Relaxed structures: HfCrCN

In HfCrCN at 5 GPa, every Hf atom was replaced by V, Zr or Ru. Each began in the structure of HfCrCN, and the atoms and the lattice relaxed at 5 GPa within its symmetry.

VCrCN (R3m), at 5 GPa, spin-polarized, relaxed in PBE (VASP):
{"group": "R3m", "cell": {"a": 2.929, "c": 14.046}, "sites": [["C", "3a", 0, 0, 0.9974], ["Cr", "3a", 0, 0, 0.2566], ["N", "3a", 0, 0, 0.4986], ["V", "3a", 0, 0, 0.7475]]}

ZrCrCN (R3m), at 5 GPa, spin-polarized, relaxed in PBE (VASP):
{"group": "R3m", "cell": {"a": 3.158, "c": 14.676}, "sites": [["C", "3a", 0, 0, 0.9901], ["Cr", "3a", 0, 0, 0.2539], ["N", "3a", 0, 0, 0.5051], ["Zr", "3a", 0, 0, 0.7509]]}

RuCrCN (R3m), at 5 GPa, spin-polarized, relaxed in PBE (VASP):
{"group": "R3m", "cell": {"a": 3.012, "c": 14.5}, "sites": [["C", "3a", 0, 0, 0.9968], ["Cr", "3a", 0, 0, 0.7519], ["N", "3a", 0, 0, 0.4858], ["Ru", "3a", 0, 0, 0.2654]]}
